Relaxed structures: MgCd2SSe2

One point defect at a time was put into MgCd2SSe2: Mg vacancy; Cd vacancy. The perfect cell has 30 atoms. Its lattice was held, and the atoms relaxed.

A neutral Mg vacancy in MgCd2SSe2 (Immm), 30-atom cell, relaxed in r2SCAN (VASP):
{"group": "C2/m", "cell": {"a": 13.005, "b": 11.801, "c": 9.604, "beta": 119.54}, "sites": [["Cd", "4g", 0, 0.3365, 0], ["Cd", "8j", 0.1015, 0.1562, 0.3955], ["Cd", "8j", 0.2025, 0.3402, 0.8015], ["Mg", "4i", 0.0944, 0.5, 0.3959], ["Mg", "4i", 0.2008, 0, 0.8028], ["S", "2c", 0, 0, 0.5], ["S", "4i", 0.0994, 0.5, 0.9028], ["S", "4i", 0.2218, 0, 0.3259], ["Se", "4h", 0, 0.3339, 0.5], ["Se", "8j", 0.1035, 0.1681, 0.8934], ["Se", "8j", 0.1989, 0.3396, 0.3007]]}

A neutral Mg vacancy in MgCd2SSe2 (Immm), 30-atom cell, relaxed in PBEsol (VASP):
{"group": "C2/m", "cell": {"a": 12.916, "b": 11.702, "c": 9.536, "beta": 119.62}, "sites": [["Cd", "4g", 0, 0.3374, 0], ["Cd", "8j", 0.1019, 0.1558, 0.3956], ["Cd", "8j", 0.2027, 0.3403, 0.8013], ["Mg", "4i", 0.0919, 0.5, 0.3937], ["Mg", "4i", 0.1998, 0, 0.8018], ["S", "2c", 0, 0, 0.5], ["S", "4i", 0.0999, 0.5, 0.9041], ["S", "4i", 0.2231, 0, 0.3265], ["Se", "4h", 0, 0.3314, 0.5], ["Se", "8j", 0.1031, 0.1703, 0.8931], ["Se", "8j", 0.1991, 0.3387, 0.3015]]}

A neutral Cd vacancy in MgCd2SSe2 (Immm), 30-atom cell, relaxed in r2SCAN (VASP):
29
Lattice="-5.8829 -2.7705 -5.9004 -5.8829 -2.7705 5.9004 -7.8438 5.541 0" pbc="T T T"
Se -9.78 0.049 -3.968
Cd -13.726 2.721 -4.033
Se -11.682 -2.81 -1.886
Se -7.812 -2.796 -1.873
Cd -15.638 -0.017 -1.897
Cd -11.797 -0.032 -1.905
Cd -3.891 0.032 -1.905
Se -11.766 2.77 -1.866
Se -7.876 2.796 -1.873
Cd -7.844 0 -1.81
Mg -13.727 -2.77 -0.051
S -9.888 -0.052 -0.083
S -5.8 0.052 -0.083
Mg -9.82 -2.753 0.004
Mg -5.894 -2.526 0.025
S -13.699 -0.13 0.024
S -17.649 0 -0.037
S -1.989 0.13 0.024
Mg -9.794 2.526 0.025
Mg -5.868 2.753 0.004
Se -11.791 -2.82 1.932
Se -7.853 -2.809 1.897
Cd -15.689 0.049 1.868
Cd -11.715 -0.023 1.896
Cd -3.972 0.023 1.896
Se -11.766 2.77 1.872
Se -7.835 2.809 1.897
Cd -5.933 -2.754 4.004
Se -9.889 0.039 4.014

A neutral Cd vacancy in MgCd2SSe2 (Immm), 30-atom cell, relaxed in PBEsol (VASP):
29
Lattice="-5.8442 -2.7483 -5.8509 -5.8442 -2.7483 5.8509 -7.7923 5.4965 0" pbc="T T T"
Cd -13.629 2.692 -4
Se -9.685 0.045 -3.934
Se -11.623 -2.777 -1.868
Se -7.785 -2.764 -1.893
Cd -15.546 -0.018 -1.88
Cd -11.704 -0.025 -1.887
Cd -3.881 0.025 -1.887
Se -11.688 2.748 -1.891
Se -7.799 2.764 -1.893
Cd -7.792 0 -1.766
Mg -13.637 -2.748 -0.052
S -9.834 -0.001 -0.081
S -5.75 0.001 -0.081
Mg -9.762 -2.719 0.009
Mg -5.854 -2.651 0.016
S -17.533 0 -0.039
S -13.618 -0.016 0.022
S -1.966 0.016 0.022
Mg -9.731 2.651 0.016
Mg -5.822 2.719 0.009
Se -11.744 -2.794 1.916
Se -7.818 -2.769 1.909
Cd -11.63 -0.022 1.878
Cd -3.955 0.022 1.878
Cd -15.592 0.057 1.851
Se -11.688 2.748 1.895
Se -7.767 2.769 1.909
Cd -5.883 -2.731 3.971
Se -9.806 0.029 3.983
